Relaxed structures: LaPd2

Biaxial strain was applied to LaPd2 in the (0001) plane. Positive strain is tensile. The atoms and the rest of the lattice relaxed, so that the only stress is the imposed one.

LaPd2 (P6/mmm), -2% biaxial strain in the (0001) plane, relaxed in PBEsol (VASP):
{"group": "P6/mmm", "cell": {"a": 4.394, "c": 3.851}, "sites": [["La", "1a", 0, 0, 0], ["Pd", "2d", "1/3", "2/3", 0.5]]}

LaPd2 (P6/mmm), -1% biaxial strain in the (0001) plane, relaxed in PBEsol (VASP):
{"group": "P6/mmm", "cell": {"a": 4.439, "c": 3.801}, "sites": [["La", "1a", 0, 0, 0], ["Pd", "2d", "1/3", "2/3", 0.5]]}

LaPd2 (P6/mmm), +1% biaxial strain in the (0001) plane, relaxed in PBEsol (VASP):
{"group": "P6/mmm", "cell": {"a": 4.528, "c": 3.681}, "sites": [["La", "1a", 0, 0, 0], ["Pd", "2d", "1/3", "2/3", 0.5]]}

LaPd2 (P6/mmm), +2% biaxial strain in the (0001) plane, relaxed in PBEsol (VASP):
{"group": "P6/mmm", "cell": {"a": 4.573, "c": 3.64}, "sites": [["La", "1a", 0, 0, 0], ["Pd", "2d", "1/3", "2/3", 0.5]]}

LaPd2 (P6/mmm), +2% biaxial strain in the (0001) plane, other dimensions held, relaxed in PBEsol (VASP):
{"group": "P6/mmm", "cell": {"a": 4.573, "c": 3.74}, "sites": [["La", "1a", 0, 0, 0], ["Pd", "2d", "1/3", "2/3", 0.5]]}
